Relaxed structures: TaWMo

Films of TaWMo with (11-20) faces were cut to different thicknesses. Each has the bulk's composition, and bare surfaces. The in-plane lattice was held at the bulk's, and all atoms relaxed.

TaWMo (P3m1), relaxed in PBE (GPAW):
{"group": "P3m1", "cell": {"a": 4.534, "c": 2.796}, "sites": [["Mo", "1b", "1/3", "2/3", 0.6724], ["Ta", "1c", "2/3", "1/3", 0.3398], ["W", "1a", 0, 0, 0.9878]]}

The (11-20) surface of TaWMo (P3m1), 4.5 Å film, relaxed in PBE (GPAW):
6
Lattice="2.7958 0 0 0 7.8535 0 0 0 15.2671" pbc="T T F"
Ta 1.848 6.53 6.474
Mo 0.914 1.345 6.638
W 0.034 3.906 6.654
Mo 0.914 5.271 8.629
W 0.034 7.833 8.613
Ta 1.848 2.603 8.793

The (11-20) surface of TaWMo (P3m1), 6.8 Å film, relaxed in PBE (GPAW):
9
Lattice="2.7958 0 0 0 7.8535 0 0 0 17.5342" pbc="T T F"
Ta 1.84 6.537 6.479
Mo 0.919 1.31 6.596
W 0.039 3.935 6.593
Ta 1.857 2.618 8.767
Mo 0.906 5.252 8.767
W 0.028 7.831 8.767
Mo 0.919 1.31 10.939
W 0.039 3.935 10.941
Ta 1.84 6.537 11.055

The (11-20) surface of TaWMo (P3m1), 9.1 Å film, relaxed in PBE (GPAW):
12
Lattice="2.7958 0 0 0 7.8535 0 0 0 19.8013" pbc="T T F"
Ta 1.837 6.535 6.491
Mo 0.921 1.321 6.605
W 0.043 3.93 6.609
W 0.026 7.843 8.743
Ta 1.854 2.618 8.782
Mo 0.912 5.241 8.75
Ta 1.854 6.544 11.02
Mo 0.912 1.314 11.051
W 0.026 3.916 11.059
W 0.043 0.003 13.193
Mo 0.921 5.248 13.196
Ta 1.837 2.608 13.31

The (11-20) surface of TaWMo (P3m1), 11.3 Å film, relaxed in PBE (GPAW):
15
Lattice="2.7958 0 0 0 7.8535 0 0 0 22.0684" pbc="T T F"
Ta 1.836 6.536 6.482
Mo 0.922 1.319 6.6
W 0.042 3.931 6.605
W 0.034 7.839 8.747
Ta 1.853 2.615 8.778
Mo 0.907 5.246 8.75
Mo 0.922 1.3 11.034
W 0.023 3.936 11.034
Ta 1.846 6.545 11.034
Ta 1.853 2.615 13.29
Mo 0.907 5.246 13.318
W 0.034 7.839 13.321
Mo 0.922 1.319 15.469
W 0.042 3.931 15.463
Ta 1.836 6.536 15.587
